Relaxed structures: SbTe

In SbTe, one Sb atom in 18 (site 1 of 3) was replaced by Sc or Ta. All runs used one cell of 36 atoms, in which the atoms and the lattice relaxed.

Sc substituting for Sb (site 1 of 3) in SbTe (P-3m1), 1 in 18, relaxed in r2SCAN+rVV10 (VASP):
{"group": "P31m", "cell": {"a": 7.438, "c": 24.369}, "sites": [["Sb", "1a", 0, 0, 0.8702], ["Sb", "2b", "1/3", "2/3", 0.1277], ["Sb", "2b", "1/3", "2/3", 0.8698], ["Sb", "3c", 0, 0.3316, 0.2912], ["Sb", "3c", 0, 0.3334, 0.5318], ["Sb", "3c", 0, 0.6664, 0.4684], ["Sb", "3c", 0, 0.6669, 0.7082], ["Sc", "1a", 0, 0, 0.1367], ["Te", "1a", 0, 0, 0.3611], ["Te", "1a", 0, 0, 0.638], ["Te", "2b", "1/3", "2/3", 0.3609], ["Te", "2b", "1/3", "2/3", 0.6378], ["Te", "3c", 0, 0.3209, 0.0646], ["Te", "3c", 0, 0.3331, 0.7884], ["Te", "3c", 0, 0.6669, 0.939], ["Te", "3c", 0, 0.6784, 0.2089]]}

Sc substituting for Sb (site 1 of 3) in SbTe (P-3m1), 1 in 18, relaxed in rev-vdW-DF2 (VASP):
{"group": "P31m", "cell": {"a": 7.48, "c": 23.977}, "sites": [["Sb", "1a", 0, 0, 0.8727], ["Sb", "2b", "1/3", "2/3", 0.1259], ["Sb", "2b", "1/3", "2/3", 0.872], ["Sb", "3c", 0, 0.3322, 0.292], ["Sb", "3c", 0, 0.3334, 0.5325], ["Sb", "3c", 0, 0.6665, 0.467], ["Sb", "3c", 0, 0.6671, 0.7073], ["Sc", "1a", 0, 0, 0.1351], ["Te", "1a", 0, 0, 0.3636], ["Te", "1a", 0, 0, 0.6351], ["Te", "2b", "1/3", "2/3", 0.3637], ["Te", "2b", "1/3", "2/3", 0.6348], ["Te", "3c", 0, 0.3174, 0.0613], ["Te", "3c", 0, 0.3329, 0.7889], ["Te", "3c", 0, 0.6666, 0.9433], ["Te", "3c", 0, 0.6788, 0.2079]]}

Ta substituting for Sb (site 1 of 3) in SbTe (P-3m1), 1 in 18, spin-polarized, relaxed in r2SCAN+rVV10 (VASP):
{"group": "P31m", "cell": {"a": 7.45, "c": 24.079}, "sites": [["Sb", "1a", 0, 0, 0.1272], ["Sb", "2b", "1/3", "2/3", 0.1284], ["Sb", "2b", "1/3", "2/3", 0.8723], ["Sb", "3c", 0, 0.3333, 0.2914], ["Sb", "3c", 0, 0.3338, 0.5329], ["Sb", "3c", 0, 0.6666, 0.4689], ["Sb", "3c", 0, 0.6679, 0.7102], ["Ta", "1a", 0, 0, 0.8649], ["Te", "1a", 0, 0, 0.3623], ["Te", "1a", 0, 0, 0.6404], ["Te", "2b", "1/3", "2/3", 0.3628], ["Te", "2b", "1/3", "2/3", 0.6398], ["Te", "3c", 0, 0.3135, 0.7949], ["Te", "3c", 0, 0.3347, 0.0582], ["Te", "3c", 0, 0.6673, 0.2104], ["Te", "3c", 0, 0.6952, 0.9327]]}

Ta substituting for Sb (site 1 of 3) in SbTe (P-3m1), 1 in 18, spin-polarized, relaxed in rev-vdW-DF2 (VASP):
{"group": "P31m", "cell": {"a": 7.505, "c": 23.674}, "sites": [["Sb", "1a", 0, 0, 0.8751], ["Sb", "2b", "1/3", "2/3", 0.1267], ["Sb", "2b", "1/3", "2/3", 0.8733], ["Sb", "3c", 0, 0.3333, 0.2911], ["Sb", "3c", 0, 0.3336, 0.5318], ["Sb", "3c", 0, 0.6664, 0.4657], ["Sb", "3c", 0, 0.6668, 0.7074], ["Ta", "1a", 0, 0, 0.1337], ["Te", "1a", 0, 0, 0.3621], ["Te", "1a", 0, 0, 0.6347], ["Te", "2b", "1/3", "2/3", 0.3631], ["Te", "2b", "1/3", "2/3", 0.6342], ["Te", "3c", 0, 0.3021, 0.0647], ["Te", "3c", 0, 0.3324, 0.7897], ["Te", "3c", 0, 0.6646, 0.9453], ["Te", "3c", 0, 0.6881, 0.2042]]}
